Relaxed structures: PtAsBr

Sheets with different numbers of (0001) layers were taken from layered PtAsBr, stacked as in the bulk. Each sheet stands free in vacuum, and its atoms and in-plane lattice relaxed.

PtAsBr (P3m1), relaxed in PBE+D3(BJ) (VASP):
{"group": "P3m1", "cell": {"a": 3.627, "c": 5.781}, "sites": [["As", "1a", 0, 0, 0.2523], ["Br", "1b", "1/3", "2/3", 0.725], ["Pt", "1c", "2/3", "1/3", 0.0228]]}
